Relaxed structures: Ni2GeSi

In Ni2GeSi, every Ni atom was replaced by Co or Pt. Each began in the structure of Ni2GeSi, and the atoms and the lattice relaxed within its symmetry.

Pt2GeSi (Pmc21), held on the lattice of Ni2GeSi, relaxed in PBE (VASP):
{"group": "Pmc2_1", "cell": {"a": 3.416, "b": 5.746, "c": 5.293}, "sites": [["Ge", "2a", 0, 0.3332, 0.1661], ["Pt", "2a", 0, 0.0627, 0.5151], ["Pt", "2b", 0.5, 0.4296, 0.4894], ["Si", "2b", 0.5, 0.1675, 0.8294]]}
